Relaxed structures: In2AlAs2Sb

Films of In2AlAs2Sb with (100) faces were cut to different thicknesses. Each has the bulk's composition, and bare surfaces. Indices refer to the conventional cell of the ordered crystal (I-4m2). The in-plane lattice was held at the bulk's, and all atoms relaxed.

In2AlAs2Sb (I-4m2), relaxed in HSE06:
{"group": "I-4m2", "cell": {"a": 4.32, "c": 18.289}, "sites": [["Al", "2d", 0, 0.5, 0.75], ["As", "4e", 0, 0, 0.1794], ["In", "4f", 0, 0.5, 0.0951], ["Sb", "2b", 0, 0, 0.5]]}

The (100) surface of In2AlAs2Sb (I-4m2), 4.3 Å film, relaxed in HSE06:
12
Lattice="4.3201 0 0 0 18.2908 0 0 0 15.1512" pbc="T T F"
Sb 2.16 0.104 5.619
As 2.16 6.378 6.376
As 2.16 12.501 6.721
In 0 1.366 6.806
In 0 7.311 7.532
Al 0 13.493 7.518
Al 2.16 4.348 7.634
In 2.16 16.457 7.619
In 2.16 10.512 8.346
As 0 3.356 8.431
As 0 15.524 8.775
Sb 0 9.249 9.533

The (100) surface of In2AlAs2Sb (I-4m2), 4.3 Å film, relaxed in PBEsol:
12
Lattice="4.316 0 0 0 18.1829 0 0 0 15.1512" pbc="T T F"
Sb 2.158 0.155 5.89
As 2.158 6.215 6.26
As 2.158 12.523 6.49
In 0 1.389 7.102
In 0 7.209 7.369
Al 0 13.42 7.414
Al 2.158 4.328 7.737
In 2.158 16.301 7.782
In 2.158 10.48 8.049
As 0 3.432 8.661
As 0 15.307 8.891
Sb 0 9.247 9.261

The (100) surface of In2AlAs2Sb (I-4m2), 4.3 Å film, relaxed in r2SCAN:
12
Lattice="4.3213 0 0 0 18.292 0 0 0 15.1512" pbc="T T F"
Sb 2.161 0.104 5.621
As 2.161 6.376 6.375
As 2.161 12.51 6.725
In 0 1.36 6.82
In 0 7.311 7.528
Al 0 13.495 7.517
Al 2.161 4.349 7.634
In 2.161 16.457 7.623
In 2.161 10.506 8.331
As 0 3.364 8.426
As 0 15.522 8.776
Sb 0 9.25 9.53

The (100) surface of In2AlAs2Sb (I-4m2), 6.5 Å film, relaxed in HSE06:
18
Lattice="4.3201 0 0 0 18.2908 0 0 0 17.3025" pbc="T T F"
Sb 2.16 18.208 6.062
As 2.16 12.49 6.293
As 2.16 5.785 6.387
In 0 1.437 6.862
In 0 7.174 6.882
Al 0 13.579 6.956
As 0 3.377 8.651
Al 2.16 4.735 8.651
Sb 0 9.387 8.651
In 2.16 11.199 8.651
As 0 15.346 8.651
In 2.16 16.945 8.651
Al 0 13.579 10.346
In 0 1.437 10.441
In 0 7.174 10.42
As 2.16 5.785 10.916
As 2.16 12.49 11.009
Sb 2.16 18.208 11.24

The (100) surface of In2AlAs2Sb (I-4m2), 6.5 Å film, relaxed in PBEsol:
18
Lattice="4.316 0 0 0 18.1829 0 0 0 17.3025" pbc="T T F"
Sb 2.158 18.09 6.061
As 2.158 12.408 6.284
As 2.158 5.74 6.379
In 0 1.415 6.883
In 0 7.12 6.907
Al 0 13.495 6.97
As 0 3.369 8.651
Al 2.158 4.723 8.651
Sb 0 9.35 8.651
In 2.158 11.163 8.651
As 0 15.275 8.651
In 2.158 16.871 8.651
Al 0 13.495 10.333
In 0 1.415 10.419
In 0 7.12 10.395
As 2.158 5.74 10.923
As 2.158 12.408 11.019
Sb 2.158 18.09 11.242

The (100) surface of In2AlAs2Sb (I-4m2), 6.5 Å film, relaxed in r2SCAN:
18
Lattice="4.3213 0 0 0 18.292 0 0 0 17.3025" pbc="T T F"
Sb 2.161 18.202 6.055
As 2.161 12.507 6.291
As 2.161 5.776 6.39
In 0 1.431 6.859
In 0 7.166 6.885
Al 0 13.592 6.947
As 0 3.371 8.651
Al 2.161 4.724 8.651
Sb 0 9.393 8.651
In 2.161 11.214 8.651
As 0 15.346 8.651
In 2.161 16.95 8.651
In 0 1.431 10.443
In 0 7.166 10.418
Al 0 13.592 10.355
As 2.161 5.776 10.912
As 2.161 12.507 11.012
Sb 2.161 18.202 11.248

The (100) surface of In2AlAs2Sb (I-4m2), 8.6 Å film, relaxed in HSE06:
24
Lattice="4.3201 0 0 0 18.2908 0 0 0 19.4537" pbc="T T F"
Sb 2.16 18.23 6.132
As 2.16 12.653 6.21
As 2.16 5.635 6.348
In 0 6.994 6.905
In 0 1.363 7.122
Al 0 13.616 7.058
In 2.16 11.055 8.323
Sb 0 9.291 8.483
Al 2.16 4.638 8.596
In 2.16 16.821 8.591
As 0 3.328 8.833
As 0 15.267 8.844
As 2.16 6.121 10.61
As 2.16 12.474 10.621
In 0 7.675 10.863
Al 0 13.783 10.857
Sb 2.16 0.145 10.971
In 0 1.909 11.131
In 2.16 10.508 12.332
Al 2.16 4.47 12.396
In 2.16 16.14 12.549
As 0 14.78 13.106
As 0 3.508 13.244
Sb 0 9.085 13.322

The (100) surface of In2AlAs2Sb (I-4m2), 8.6 Å film, relaxed in PBEsol:
24
Lattice="4.316 0 0 0 18.1829 0 0 0 19.4537" pbc="T T F"
Sb 2.158 18.11 6.148
As 2.158 12.591 6.195
As 2.158 5.58 6.34
In 0 6.93 6.932
Al 0 13.538 7.073
In 0 1.334 7.164
In 2.158 11.007 8.309
Sb 0 9.248 8.471
Al 2.158 4.611 8.595
In 2.158 16.735 8.614
As 0 3.316 8.851
As 0 15.19 8.861
As 2.158 6.098 10.593
As 2.158 12.407 10.603
In 0 7.643 10.839
Al 0 13.702 10.859
Sb 2.158 0.157 10.982
In 0 1.916 11.145
In 2.158 10.425 12.289
Al 2.158 4.446 12.38
In 2.158 16.021 12.522
As 0 14.672 13.114
As 0 3.5 13.258
Sb 0 9.018 13.306

The (100) surface of In2AlAs2Sb (I-4m2), 8.6 Å film, relaxed in r2SCAN:
24
Lattice="4.3213 0 0 0 18.292 0 0 0 19.4537" pbc="T T F"
Sb 2.161 18.217 6.138
As 2.161 12.681 6.207
As 2.161 5.615 6.349
In 0 6.98 6.893
Al 0 13.638 7.047
In 0 1.355 7.126
In 2.161 11.067 8.311
Sb 0 9.295 8.455
Al 2.161 4.63 8.599
In 2.161 16.827 8.612
As 0 3.326 8.834
As 0 15.266 8.85
As 2.161 6.12 10.604
As 2.161 12.472 10.62
In 0 7.681 10.842
Al 0 13.776 10.854
Sb 2.161 0.149 10.999
In 0 1.921 11.142
In 2.161 10.501 12.328
Al 2.161 4.492 12.406
In 2.161 16.126 12.561
As 0 14.761 13.104
As 0 3.535 13.246
Sb 0 9.071 13.316

The (100) surface of In2AlAs2Sb (I-4m2), 10.8 Å film, relaxed in HSE06:
30
Lattice="4.3201 0 0 0 18.2908 0 0 0 21.6049" pbc="T T F"
Sb 2.16 18.221 6.015
As 2.16 12.434 6.29
As 2.16 5.708 6.433
In 0 7.065 6.938
In 0 1.362 6.986
Al 0 13.454 7.039
In 2.16 16.751 8.449
Sb 0 9.303 8.576
In 2.16 11.068 8.576
As 0 3.348 8.684
Al 2.16 4.656 8.663
As 0 15.216 8.709
Sb 2.16 0.027 10.802
In 0 1.773 10.802
As 2.16 5.969 10.802
In 0 7.553 10.802
As 2.16 12.551 10.802
Al 0 13.888 10.802
As 0 3.348 12.921
Al 2.16 4.656 12.942
As 0 15.216 12.895
Sb 0 9.303 13.029
In 2.16 11.068 13.028
In 2.16 16.751 13.156
In 0 1.362 14.619
Al 0 13.454 14.566
In 0 7.065 14.667
As 2.16 5.708 15.172
As 2.16 12.434 15.315
Sb 2.16 18.221 15.59

The (100) surface of In2AlAs2Sb (I-4m2), 10.8 Å film, relaxed in PBEsol:
30
Lattice="4.316 0 0 0 18.1829 0 0 0 21.6049" pbc="T T F"
Sb 2.158 18.113 6.023
As 2.158 12.335 6.284
As 2.158 5.666 6.438
In 0 1.338 7.025
In 0 7.012 6.979
Al 0 13.35 7.052
In 2.158 16.657 8.449
Sb 0 9.264 8.586
In 2.158 11.022 8.592
As 0 3.34 8.693
Al 2.158 4.636 8.672
As 0 15.131 8.704
Sb 2.158 0.02 10.802
In 0 1.76 10.802
As 2.158 5.941 10.802
In 0 7.513 10.802
As 2.158 12.504 10.802
Al 0 13.825 10.802
As 0 3.34 12.912
Al 2.158 4.636 12.933
As 0 15.131 12.901
Sb 0 9.264 13.019
In 2.158 11.022 13.013
In 2.158 16.657 13.156
In 0 1.338 14.58
In 0 7.012 14.626
Al 0 13.35 14.553
As 2.158 5.666 15.167
As 2.158 12.335 15.321
Sb 2.158 18.113 15.582

The (100) surface of In2AlAs2Sb (I-4m2), 10.8 Å film, relaxed in r2SCAN:
30
Lattice="4.3213 0 0 0 18.292 0 0 0 21.6049" pbc="T T F"
Sb 2.161 18.22 6.008
As 2.161 12.444 6.287
As 2.161 5.7 6.437
In 0 7.058 6.936
In 0 1.359 6.987
Al 0 13.46 7.028
In 2.161 16.751 8.445
Sb 0 9.307 8.57
In 2.161 11.079 8.577
As 0 3.35 8.684
Al 2.161 4.652 8.666
As 0 15.212 8.705
Sb 2.161 0.023 10.802
In 0 1.771 10.802
As 2.161 5.965 10.802
In 0 7.554 10.802
As 2.161 12.565 10.802
Al 0 13.896 10.802
As 0 3.35 12.921
Al 2.161 4.652 12.939
As 0 15.212 12.9
Sb 0 9.307 13.035
In 2.161 11.079 13.028
In 2.161 16.751 13.16
In 0 1.359 14.618
Al 0 13.46 14.577
In 0 7.058 14.669
As 2.161 5.7 15.168
As 2.161 12.444 15.318
Sb 2.161 18.22 15.597
